Relaxed structures: IrAl3

The amount of Ta in IrAl3 was varied, by putting it in place of one Ir atom in cells of 72, 32 and 16 atoms. In each cell the atoms and the lattice relaxed.

IrAl3 (P63/mmc), relaxed in optB88-vdW (VASP):
{"group": "P6_3/mmc", "cell": {"a": 4.295, "c": 7.802}, "sites": [["Al", "2b", 0, 0, 0.25], ["Al", "4f", "1/3", "2/3", 0.5786], ["Ir", "2c", "1/3", "2/3", 0.25]]}

IrAl3 (P63/mmc), relaxed in HSE12 (our DFT code):
{"group": "P6_3/mmc", "cell": {"a": 4.257, "c": 7.712}, "sites": [["Al", "2b", 0, 0, 0.25], ["Al", "4f", "1/3", "2/3", 0.5795], ["Ir", "2c", "1/3", "2/3", 0.25]]}

Ta substituting for Ir in IrAl3 (P63/mmc), 5.56% Ta, relaxed in r2SCAN (our DFT code):
{"group": "R3m", "cell": {"a": 12.84, "c": 23.372}, "sites": [["Al", "3a", 0, 0, 0.1377], ["Al", "3a", 0, 0, 0.2507], ["Al", "3a", 0, 0, 0.4709], ["Al", "3a", 0, 0, 0.5828], ["Al", "3a", 0, 0, 0.806], ["Al", "3a", 0, 0, 0.9186], ["Al", "9b", 0.1081, 0.2162, 0.7515], ["Al", "9b", 0.1081, 0.2162, 0.6372], ["Al", "9b", 0.1105, 0.5552, 0.7512], ["Al", "9b", 0.1107, 0.5553, 0.9707], ["Al", "9b", 0.1109, 0.5554, 0.0838], ["Al", "9b", 0.1109, 0.5555, 0.6388], ["Al", "9b", 0.2198, 0.4397, 0.3609], ["Al", "9b", 0.2204, 0.1102, 0.3608], ["Al", "9b", 0.2209, 0.1105, 0.8607], ["Al", "9b", 0.2211, 0.4422, 0.6949], ["Al", "9b", 0.222, 0.111, 0.5279], ["Al", "9b", 0.2221, 0.111, 0.195], ["Al", "18c", 0.0005, 0.3345, 0.4709], ["Al", "18c", 0.002, 0.3346, 0.5847], ["Ir", "3a", 0, 0, 0.0284], ["Ir", "3a", 0, 0, 0.3607], ["Ir", "9b", 0.1089, 0.5544, 0.1921], ["Ir", "9b", 0.1093, 0.5547, 0.5302], ["Ir", "9b", 0.1111, 0.2221, 0.1944], ["Ir", "18c", 0.0059, 0.3344, 0.0278], ["Ta", "3a", 0, 0, 0.6942]]}

Ta substituting for Ir in IrAl3 (P63/mmc), 5.56% Ta, relaxed in PBEsol (our DFT code):
{"group": "R3m", "cell": {"a": 12.831, "c": 23.345}, "sites": [["Al", "3a", 0, 0, 0.1395], ["Al", "3a", 0, 0, 0.2521], ["Al", "3a", 0, 0, 0.4707], ["Al", "3a", 0, 0, 0.5842], ["Al", "3a", 0, 0, 0.804], ["Al", "3a", 0, 0, 0.9161], ["Al", "9b", 0.1082, 0.2165, 0.0852], ["Al", "9b", 0.1083, 0.2166, 0.9703], ["Al", "9b", 0.1107, 0.5553, 0.0848], ["Al", "9b", 0.1109, 0.5554, 0.3038], ["Al", "9b", 0.111, 0.5555, 0.4173], ["Al", "9b", 0.1111, 0.2222, 0.3053], ["Al", "9b", 0.2195, 0.439, 0.6942], ["Al", "9b", 0.2202, 0.1101, 0.6941], ["Al", "9b", 0.221, 0.1105, 0.1941], ["Al", "9b", 0.2212, 0.4423, 0.0283], ["Al", "9b", 0.2219, 0.111, 0.5283], ["Al", "9b", 0.222, 0.111, 0.8611], ["Al", "18c", 0.0004, 0.3345, 0.8041], ["Al", "18c", 0.0019, 0.3345, 0.9182], ["Ir", "3a", 0, 0, 0.3616], ["Ir", "3a", 0, 0, 0.6941], ["Ir", "9b", 0.109, 0.5545, 0.5256], ["Ir", "9b", 0.1093, 0.5546, 0.8634], ["Ir", "9b", 0.1111, 0.5556, 0.1943], ["Ir", "18c", 0.0059, 0.3344, 0.3611], ["Ta", "3a", 0, 0, 0.0277]]}

Ta substituting for Ir in IrAl3 (P63/mmc), 5.56% Ta, relaxed in HSE06 (our DFT code):
{"group": "R3m", "cell": {"a": 12.819, "c": 23.326}, "sites": [["Al", "3a", 0, 0, 0.1394], ["Al", "3a", 0, 0, 0.2522], ["Al", "3a", 0, 0, 0.4708], ["Al", "3a", 0, 0, 0.5842], ["Al", "3a", 0, 0, 0.804], ["Al", "3a", 0, 0, 0.916], ["Al", "9b", 0.1081, 0.2163, 0.085], ["Al", "9b", 0.1081, 0.2163, 0.9703], ["Al", "9b", 0.1103, 0.5551, 0.0848], ["Al", "9b", 0.1106, 0.5553, 0.3039], ["Al", "9b", 0.1108, 0.5554, 0.9721], ["Al", "9b", 0.1108, 0.5554, 0.4172], ["Al", "9b", 0.2197, 0.4394, 0.6943], ["Al", "9b", 0.2202, 0.1101, 0.6941], ["Al", "9b", 0.2209, 0.1104, 0.1939], ["Al", "9b", 0.2211, 0.4422, 0.0282], ["Al", "9b", 0.2221, 0.1111, 0.8612], ["Al", "9b", 0.2221, 0.1111, 0.5284], ["Al", "18c", 0.0006, 0.3345, 0.804], ["Al", "18c", 0.0022, 0.3347, 0.9182], ["Ir", "3a", 0, 0, 0.3618], ["Ir", "3a", 0, 0, 0.694], ["Ir", "9b", 0.1088, 0.5544, 0.5253], ["Ir", "9b", 0.1093, 0.5547, 0.8635], ["Ir", "9b", 0.111, 0.222, 0.5278], ["Ir", "18c", 0.0062, 0.3344, 0.3611], ["Ta", "3a", 0, 0, 0.0275]]}

Ta substituting for Ir in IrAl3 (P63/mmc), 5.56% Ta, relaxed in HSE12 (our DFT code):
{"group": "R3m", "cell": {"a": 12.799, "c": 23.291}, "sites": [["Al", "3a", 0, 0, 0.1375], ["Al", "3a", 0, 0, 0.2508], ["Al", "3a", 0, 0, 0.4707], ["Al", "3a", 0, 0, 0.5827], ["Al", "3a", 0, 0, 0.8061], ["Al", "3a", 0, 0, 0.9188], ["Al", "9b", 0.1081, 0.2162, 0.7517], ["Al", "9b", 0.1081, 0.2162, 0.637], ["Al", "9b", 0.1103, 0.5551, 0.7514], ["Al", "9b", 0.1106, 0.5553, 0.9706], ["Al", "9b", 0.1108, 0.5554, 0.6387], ["Al", "9b", 0.1108, 0.5554, 0.0839], ["Al", "9b", 0.2197, 0.4395, 0.361], ["Al", "9b", 0.2202, 0.1101, 0.3608], ["Al", "9b", 0.2209, 0.1104, 0.8606], ["Al", "9b", 0.2211, 0.4422, 0.6948], ["Al", "9b", 0.2221, 0.111, 0.5279], ["Al", "9b", 0.2221, 0.1111, 0.195], ["Al", "18c", 0.0006, 0.3345, 0.4707], ["Al", "18c", 0.0022, 0.3347, 0.5849], ["Ir", "3a", 0, 0, 0.0285], ["Ir", "3a", 0, 0, 0.3607], ["Ir", "9b", 0.1087, 0.5544, 0.192], ["Ir", "9b", 0.1093, 0.5546, 0.5302], ["Ir", "9b", 0.111, 0.222, 0.1945], ["Ir", "18c", 0.0062, 0.3344, 0.0278], ["Ta", "3a", 0, 0, 0.6942]]}

Ta substituting for Ir in IrAl3 (P63/mmc), 12.5% Ta, relaxed in r2SCAN (our DFT code):
{"group": "P-6m2", "cell": {"a": 8.57, "c": 7.864}, "sites": [["Al", "1c", "1/3", "2/3", 0], ["Al", "1d", "1/3", "2/3", 0.5], ["Al", "2g", 0, 0, 0.3285], ["Al", "2i", "2/3", "1/3", 0.1662], ["Al", "3j", 0.3336, 0.1668, 0], ["Al", "3k", 0.3264, 0.1632, 0.5], ["Al", "6n", 0.1687, 0.3373, 0.1701], ["Al", "6n", 0.5041, 0.0082, 0.3284], ["Ir", "1a", 0, 0, 0], ["Ir", "3j", 0.0051, 0.5026, 0], ["Ir", "3k", 0.1658, 0.3316, 0.5], ["Ta", "1f", "2/3", "1/3", 0.5]]}

Ta substituting for Ir in IrAl3 (P63/mmc), 12.5% Ta, relaxed in PBEsol (our DFT code):
{"group": "P-6m2", "cell": {"a": 8.566, "c": 7.85}, "sites": [["Al", "1c", "1/3", "2/3", 0], ["Al", "1d", "1/3", "2/3", 0.5], ["Al", "2g", 0, 0, 0.3338], ["Al", "2i", "2/3", "1/3", 0.172], ["Al", "3j", 0.3404, 0.1702, 0], ["Al", "3k", 0.3331, 0.1666, 0.5], ["Al", "6n", 0.0041, 0.5021, 0.3292], ["Al", "6n", 0.1627, 0.3254, 0.1717], ["Ir", "1f", "2/3", "1/3", 0.5], ["Ir", "3j", 0.5007, 0.0015, 0], ["Ir", "3k", 0.1692, 0.3384, 0.5], ["Ta", "1a", 0, 0, 0]]}

Ta substituting for Ir in IrAl3 (P63/mmc), 12.5% Ta, relaxed in HSE06 (our DFT code):
{"group": "P-6m2", "cell": {"a": 8.558, "c": 7.852}, "sites": [["Al", "1c", "1/3", "2/3", 0], ["Al", "1d", "1/3", "2/3", 0.5], ["Al", "2g", 0, 0, 0.3341], ["Al", "2i", "2/3", "1/3", 0.1724], ["Al", "3j", 0.3409, 0.1705, 0], ["Al", "3k", 0.3332, 0.1666, 0.5], ["Al", "6n", 0.0042, 0.5021, 0.3295], ["Al", "6n", 0.1626, 0.3251, 0.1726], ["Ir", "1f", "2/3", "1/3", 0.5], ["Ir", "3j", 0.5009, 0.0019, 0], ["Ir", "3k", 0.1693, 0.3386, 0.5], ["Ta", "1a", 0, 0, 0]]}

Ta substituting for Ir in IrAl3 (P63/mmc), 12.5% Ta, relaxed in HSE12 (our DFT code):
{"group": "P-6m2", "cell": {"a": 8.545, "c": 7.841}, "sites": [["Al", "1c", "1/3", "2/3", 0], ["Al", "1d", "1/3", "2/3", 0.5], ["Al", "2g", 0, 0, 0.3275], ["Al", "2i", "2/3", "1/3", 0.1658], ["Al", "3j", 0.3335, 0.1667, 0], ["Al", "3k", 0.3257, 0.1628, 0.5], ["Al", "6n", 0.1687, 0.3375, 0.1703], ["Al", "6n", 0.5041, 0.0082, 0.3272], ["Ir", "1a", 0, 0, 0], ["Ir", "3j", 0.0053, 0.5026, 0], ["Ir", "3k", 0.1657, 0.3314, 0.5], ["Ta", "1f", "2/3", "1/3", 0.5]]}

Ta substituting for Ir in IrAl3 (P63/mmc), 25% Ta, relaxed in r2SCAN (our DFT code):
16
Lattice="4.2828 0 0 -2.1414 3.709 0 0 0 16.0116" pbc="T T T"
Al 2.139 1.234 0.505
Ta -0.003 2.47 1.96
Al 2.139 3.706 2.351
Al 2.139 1.234 3.48
Al -0.003 2.47 4.722
Ir 2.139 1.234 6.147
Al 2.139 3.706 6.085
Al -0.003 2.47 7.403
Al 2.139 1.234 8.672
Ir -0.003 2.47 9.989
Al 2.139 3.706 9.992
Al 2.139 1.234 11.314
Al -0.003 2.47 12.574
Ir 2.139 1.234 13.833
Al 2.139 3.706 13.912
Al -0.003 2.47 15.243

Ta substituting for Ir in IrAl3 (P63/mmc), 25% Ta, relaxed in PBEsol (our DFT code):
16
Lattice="4.2772 0 0 -2.1386 3.7042 0 0 0 15.9964" pbc="T T T"
Al 2.136 1.232 0.502
Ta -0.003 2.467 1.951
Al 2.136 3.701 2.426
Al 2.136 1.232 3.478
Al -0.003 2.467 4.711
Ir 2.136 1.232 6.136
Al 2.136 3.701 6.072
Al -0.003 2.467 7.396
Al 2.136 1.232 8.656
Ir -0.003 2.467 9.973
Al 2.136 3.701 9.977
Al 2.136 1.232 11.301
Al -0.003 2.467 12.552
Ir 2.136 1.232 13.816
Al 2.136 3.701 13.888
Al -0.003 2.467 15.226

Ta substituting for Ir in IrAl3 (P63/mmc), 25% Ta, relaxed in optB88-vdW (VASP):
16
Lattice="4.3073 0 0 -2.1537 3.7302 0 0 0 16.143" pbc="T T T"
Al 2.151 1.241 0.502
Ta -0.003 2.484 1.979
Al 2.151 3.727 2.359
Al 2.151 1.241 3.515
Al -0.003 2.484 4.753
Al 2.151 3.727 6.138
Ir 2.151 1.241 6.202
Al -0.003 2.484 7.472
Al 2.151 1.241 8.739
Ir -0.003 2.484 10.071
Al 2.151 3.727 10.075
Al 2.151 1.241 11.412
Al -0.003 2.484 12.673
Ir 2.151 1.241 13.94
Al 2.151 3.727 14.021
Al -0.003 2.484 15.383

Ta substituting for Ir in IrAl3 (P63/mmc), 25% Ta, relaxed in HSE06 (our DFT code):
16
Lattice="4.2742 0 0 -2.1371 3.7016 0 0 0 16.0083" pbc="T T T"
Al 2.134 1.231 0.478
Ta -0.003 2.465 1.95
Al 2.134 3.699 2.45
Al 2.134 1.231 3.494
Al -0.003 2.465 4.731
Ir 2.134 1.231 6.143
Al 2.134 3.699 6.088
Al -0.003 2.465 7.406
Al 2.134 1.231 8.663
Ir -0.003 2.465 9.979
Al 2.134 3.699 9.983
Al 2.134 1.231 11.305
Al -0.003 2.465 12.555
Ir 2.134 1.231 13.817
Al 2.134 3.699 13.89
Al -0.003 2.465 15.223

Ta substituting for Ir in IrAl3 (P63/mmc), 25% Ta, relaxed in HSE12 (our DFT code):
16
Lattice="4.2658 0 0 -2.1329 3.6943 0 0 0 15.9914" pbc="T T T"
Al 2.13 1.229 0.46
Ta -0.003 2.46 1.94
Al 2.13 3.691 2.509
Al 2.13 1.229 3.499
Al -0.003 2.46 4.737
Ir 2.13 1.229 6.132
Al 2.13 3.691 6.085
Al -0.003 2.46 7.397
Al 2.13 1.229 8.654
Ir -0.003 2.46 9.963
Al 2.13 3.691 9.968
Al 2.13 1.229 11.286
Al -0.003 2.46 12.535
Ir 2.13 1.229 13.797
Al 2.13 3.691 13.867
Al -0.003 2.46 15.191
